Relaxed structures: InTaO4

Shear strain was applied to InTaO4 between [100] and [010]. The strain is the decrease of the right angle between them, in hundredths of a radian. Only the atoms relaxed in the strained cells.

InTaO4 (P2/c), relaxed in MS0 (VASP):
{"group": "P2/c", "cell": {"a": 4.85, "b": 5.82, "c": 5.177, "beta": 91.26}, "sites": [["In", "2e", 0, 0.1778, 0.75], ["O", "4g", 0.2403, 0.1204, 0.1003], ["O", "4g", 0.2865, 0.3969, 0.5628], ["Ta", "2f", 0.5, 0.3257, 0.25]]}

InTaO4 (P2/c), +2.25% shear strain between [100] and [010], relaxed in r2SCAN (our DFT code):
{"group": "P-1", "cell": {"a": 4.842, "b": 5.168, "c": 5.8, "alpha": 89.97, "beta": 88.71, "gamma": 88.68}, "sites": [["In", "2i", 0.0026, 0.2516, 0.1772], ["O", "2i", 0.24, 0.4015, 0.8801], ["O", "2i", 0.2407, 0.9, 0.1208], ["O", "2i", 0.2854, 0.4366, 0.3985], ["O", "2i", 0.2857, 0.9368, 0.6047], ["Ta", "2i", 0.4947, 0.7505, 0.3268]]}

InTaO4 (P2/c), +2.25% shear strain between [100] and [010], relaxed in MS0 (VASP):
{"group": "P-1", "cell": {"a": 4.851, "b": 5.177, "c": 5.82, "alpha": 89.97, "beta": 88.71, "gamma": 88.73}, "sites": [["In", "2i", 0.0035, 0.2515, 0.178], ["O", "2i", 0.2395, 0.4005, 0.8795], ["O", "2i", 0.2409, 0.899, 0.1205], ["O", "2i", 0.2863, 0.4374, 0.3982], ["O", "2i", 0.2866, 0.937, 0.6046], ["Ta", "2i", 0.4945, 0.7506, 0.3257]]}

InTaO4 (P2/c), +4.5% shear strain between [100] and [010], relaxed in r2SCAN (our DFT code):
{"group": "P-1", "cell": {"a": 4.843, "b": 5.168, "c": 5.801, "alpha": 89.94, "beta": 87.42, "gamma": 88.68}, "sites": [["In", "2i", 0.0054, 0.2532, 0.1777], ["O", "2i", 0.2397, 0.4026, 0.8804], ["O", "2i", 0.2412, 0.8995, 0.1214], ["O", "2i", 0.2851, 0.4367, 0.4001], ["O", "2i", 0.2856, 0.9371, 0.6064], ["Ta", "2i", 0.4896, 0.751, 0.3267]]}

InTaO4 (P2/c), +4.5% shear strain between [100] and [010], relaxed in PBEsol (our DFT code):
{"group": "P-1", "cell": {"a": 4.839, "b": 5.161, "c": 5.803, "alpha": 89.94, "beta": 87.42, "gamma": 88.73}, "sites": [["In", "2i", 0.0057, 0.253, 0.1774], ["O", "2i", 0.2398, 0.4028, 0.8804], ["O", "2i", 0.2411, 0.899, 0.1215], ["O", "2i", 0.2851, 0.4358, 0.4012], ["O", "2i", 0.2858, 0.9369, 0.6061], ["Ta", "2i", 0.4898, 0.7509, 0.3276]]}

InTaO4 (P2/c), +4.5% shear strain between [100] and [010], relaxed in MS0 (VASP):
{"group": "P-1", "cell": {"a": 4.852, "b": 5.177, "c": 5.821, "alpha": 89.94, "beta": 87.42, "gamma": 88.73}, "sites": [["In", "2i", 0.0066, 0.2528, 0.1785], ["O", "2i", 0.2388, 0.4016, 0.8793], ["O", "2i", 0.2418, 0.8985, 0.1208], ["O", "2i", 0.286, 0.4376, 0.3995], ["O", "2i", 0.2864, 0.9372, 0.6059], ["Ta", "2i", 0.4894, 0.7512, 0.3256]]}

InTaO4 (P2/c), +4.5% shear strain between [100] and [010], relaxed in AM05 (SIESTA):
{"group": "P-1", "cell": {"a": 4.874, "b": 5.171, "c": 5.826, "alpha": 89.94, "beta": 87.42, "gamma": 88.55}, "sites": [["In", "2i", 0.0059, 0.2534, 0.182], ["O", "2i", 0.2415, 0.4018, 0.8815], ["O", "2i", 0.2424, 0.8976, 0.1209], ["O", "2i", 0.2864, 0.4385, 0.4044], ["O", "2i", 0.2874, 0.9391, 0.6036], ["Ta", "2i", 0.49, 0.751, 0.3264]]}

InTaO4 (P2/c), +6.75% shear strain between [100] and [010], relaxed in r2SCAN (our DFT code):
{"group": "P-1", "cell": {"a": 4.845, "b": 5.168, "c": 5.803, "alpha": 89.91, "beta": 86.13, "gamma": 88.68}, "sites": [["In", "2i", 0.0084, 0.255, 0.1786], ["O", "2i", 0.2395, 0.4039, 0.8805], ["O", "2i", 0.2418, 0.8992, 0.1223], ["O", "2i", 0.2845, 0.437, 0.4019], ["O", "2i", 0.2854, 0.9375, 0.6082], ["Ta", "2i", 0.4849, 0.7517, 0.3266]]}

InTaO4 (P2/c), +6.75% shear strain between [100] and [010], relaxed in PBEsol (our DFT code):
{"group": "P-1", "cell": {"a": 4.84, "b": 5.161, "c": 5.805, "alpha": 89.91, "beta": 86.13, "gamma": 88.73}, "sites": [["In", "2i", 0.0089, 0.2547, 0.1784], ["O", "2i", 0.2396, 0.4044, 0.8806], ["O", "2i", 0.2417, 0.8985, 0.1224], ["O", "2i", 0.2846, 0.4359, 0.4031], ["O", "2i", 0.2857, 0.9374, 0.608], ["Ta", "2i", 0.4852, 0.7514, 0.3275]]}

InTaO4 (P2/c), +6.75% shear strain between [100] and [010], relaxed in MS0 (VASP):
{"group": "P-1", "cell": {"a": 4.854, "b": 5.177, "c": 5.823, "alpha": 89.91, "beta": 86.13, "gamma": 88.73}, "sites": [["In", "2i", 0.0084, 0.2545, 0.1789], ["O", "2i", 0.2385, 0.4025, 0.8793], ["O", "2i", 0.2424, 0.8986, 0.1216], ["O", "2i", 0.2852, 0.4379, 0.4006], ["O", "2i", 0.2864, 0.9375, 0.6074], ["Ta", "2i", 0.484, 0.7517, 0.3255]]}

InTaO4 (P2/c), +6.75% shear strain between [100] and [010], relaxed in AM05 (SIESTA):
{"group": "P-1", "cell": {"a": 4.875, "b": 5.171, "c": 5.828, "alpha": 89.91, "beta": 86.13, "gamma": 88.55}, "sites": [["In", "2i", 0.0092, 0.2553, 0.1831], ["O", "2i", 0.2413, 0.4034, 0.8819], ["O", "2i", 0.2429, 0.8972, 0.122], ["O", "2i", 0.2857, 0.4388, 0.4065], ["O", "2i", 0.2873, 0.9396, 0.6057], ["Ta", "2i", 0.4856, 0.7517, 0.3263]]}
